AlZrTaO6 (P42nm)

The starting structure is that of AlTiTaO6 (P4_2nm), with Ti replaced by Zr.

The geometry is from HSE06 (our DFT code, 420 eV cutoff) under symmetry constraints. Single-point runs followed with MS0 (VASP). Values from r2SCAN (our DFT code) and the machine-learned potential MACE-MPA-0 follow a separate relaxation.

Computing times, on virtual CPUs of a shared Intel Xeon server
Method | k-points | One run
HSE06 (our DFT code) | 5×5×3 | 1.8 min on 2 CPUs
HSE06 (VASP) | 3×3×2 | not given
r2SCAN (our DFT code) | 5×5×3 | 67 s on 1 CPU
MS0 (VASP) | 5×5×3 | not given
r2SCAN+D3(BJ)-ATM (our DFT code) | 5×5×3 | 39 s on 1 CPU
MACE-MPA-0 | n/a | under 1 s on 1 CPU
One run is the wall time to compute the 18-atom cell from scratch, at fixed geometry with those k-points, plus any analysis of its bands, orbitals and charges, which differs between methods. Semilocal runs correct the energies, forces and stresses of HSE06 (VASP) for a coarse k-mesh, and a single run's time leaves them out.

MS0 is the first meta-GGA “made simple”. MS0 typically makes a semiconductor's gap 0.6 eV too narrow.

The crystal is tetragonal, P42nm (No. 102), with a = 4.664 Å, c = 9.154 Å. Its sites are O 4c (0.203, 0.797, 0.176), 4c (0.315, 0.315, 0.005), 4c (0.303, 0.303, 0.322); Al 2a (0, 0, 0.666); Zr 2a (0, 0, 0.997); Ta 2a (0, 0, 0.332). Zr has 6 O at 2.06 to 2.12 Å; Ta has 6 O at 1.96 to 2.00 Å; Al has 6 O at 1.91 to 1.96 Å.

Property | Method and value
Band gap (eV) | HSE06 gives 4.47, r2SCAN gives 3.34, MS0 gives 3.28
Formation energy (eV/atom) | HSE06 gives −3.174, r2SCAN gives −3.327, MACE-MPA-0 gives −3.195
Volume per atom (Å³) | HSE06 gives 11.06, r2SCAN gives 11.11, MACE-MPA-0 gives 11.47
Bulk modulus (GPa) | MACE-MPA-0 gives 194
Harmonic-mean electron mass (m_e) | r2SCAN gives 1.215, MS0 gives 1.222
Harmonic-mean hole mass (m_e) | r2SCAN gives 1.95, MS0 gives 1.97
Shear modulus (GPa) | MACE-MPA-0 gives 99
Debye temperature from elasticity (K) | MACE-MPA-0 gives 581
Highest TO phonon at Γ (cm⁻¹) | MACE-MPA-0 gives 797

In HSE06 the gap is direct; the valence edge is mainly O p; the conduction edge is mainly Ta d and Zr d.

At 0 K, PBEsol in our DFT code finds no imaginary vibration at the zone centre.